Relaxed structures: NbO2

In NbO2, every Nb atom was replaced by Ta or W. Each began in the structure of NbO2, and the atoms and the lattice relaxed within its symmetry.

WO2 (P63/mmc), relaxed in PBE+D3(BJ):
{"group": "P6_3/mmc", "cell": {"a": 2.824, "c": 10.017}, "sites": [["O", "4f", "1/3", "2/3", 0.1267], ["W", "2b", 0, 0, 0.25]]}
